Crystal record: Yb6O6SeS2 (P-31m)

Yb6O6SeS2 was derived from Yb2O2Se (P-3m1) by replacing 66.7% of the Se by S in an ordered pattern.

VASP relaxed the cell in HSE06, with PBE PAW potentials (O, S, Se, Yb_3), a 520 eV cutoff, Gaussian smearing of 0.02 eV, 25% exact exchange screened at 0.2 1/Å, and energies, forces and stresses corrected to twice the k-points along each axis by r2SCAN's change. A copy was also relaxed with r2SCAN (VASP).

Computing times, on virtual CPUs of a shared Intel Xeon server
Method | k-points | One run
HSE06 (VASP) | 2×2×2 | 6.6 min on 4 CPUs
r2SCAN (VASP) | 4×4×4 | 4.7 min on 1 CPU
M11 (VASP) | 3×3×2 | 5.3 min on 16 CPUs
One run is the wall time to compute the 15-atom cell from scratch, at fixed geometry with those k-points, plus any analysis of its bands, orbitals and charges, which differs between methods. Semilocal runs correct the energies, forces and stresses of HSE06 (VASP) for a coarse k-mesh, and a single run's time leaves them out.

The formation energy's elemental references include the S8 molecule. Optical values are for the mean permittivity over polarisations, from direct transitions, broadened by 0.1 eV or more, and lack excitons, local fields and phonons. They have a k-mesh of their own (6×6×6), which can leave them a few per cent off. For HSE06 they come from its own bands, often on a coarser mesh. The onset of absorption is not the band gap. In tests on known crystals, it was typically 23% too low in PBEsol and 8% too low in r2SCAN, but 9% too high with the hybrid HSE06. HSE06: The 4f electrons are frozen in the core as in Yb3+, so there are no 4f levels or moments. r2SCAN: The 4f electrons are frozen in the core as in Yb3+, so there are no 4f levels or moments. HSE06 (VASP): The Yb_3 pseudopotential probably shares the error of its neighbour Lu_3, which makes bonds to O and F up to about 1% shorter than in all-electron runs with the same functional, and volumes up to 4% smaller. r2SCAN (VASP): The Yb_3 pseudopotential probably shares the error of its neighbour Lu_3, which makes bonds to O and F up to about 1% shorter than in all-electron runs with the same functional, and volumes up to 4% smaller. The HSE06 k-mesh is coarse, which can put its gap about 0.1 eV off.

Property | Method and value
Band gap (eV) | HSE06 gives 3.71, r2SCAN gives 3.11
Formation energy (eV/atom) | r2SCAN gives −3.606
Volume per atom (Å³) | HSE06 gives 15.54, r2SCAN gives 15.61
Onset of strong absorption (10 per μm), in eV | HSE06 gives 5.54, r2SCAN gives 4.87

In HSE06 the valence edge is mainly S p and Se p. In ABINIT, PBEsol gives a band gap of 0.00 eV (while in VASP it gives 2.55 eV). M11 typically makes a semiconductor's gap 4.2 eV too wide. The hybrid M11 in the program VASP disagrees on the band gap, giving 8.21 eV. The machine-learned potential MACE-MPA-0 disagrees on the volume per atom, giving 18.37 Å³.

At 0 K, PBEsol in the program VASP finds no imaginary vibration at the zone centre, though the machine-learned potential MACE-MPA-0 finds it unstable, with imaginary vibration at the zone centre (down to 119i cm⁻¹). Its HSE06 energy of mixing from Yb2O2Se and Yb2O2S in the P-3m1 structure is +5 meV/atom.

data_Yb6O6SeS2
_symmetry_space_group_name_H-M 'P-31m'
_symmetry_Int_Tables_number 162
_cell_length_a 6.418
_cell_length_b 6.418
_cell_length_c 6.532
_cell_angle_alpha 90
_cell_angle_beta 90
_cell_angle_gamma 120
loop_
_atom_site_label
_atom_site_fract_x
_atom_site_fract_y
_atom_site_fract_z
O1 0 0.3333 0.3723
S1 0.3333 0.6667 0
Se1 0 0 0
Yb1 0 0.6641 0.2873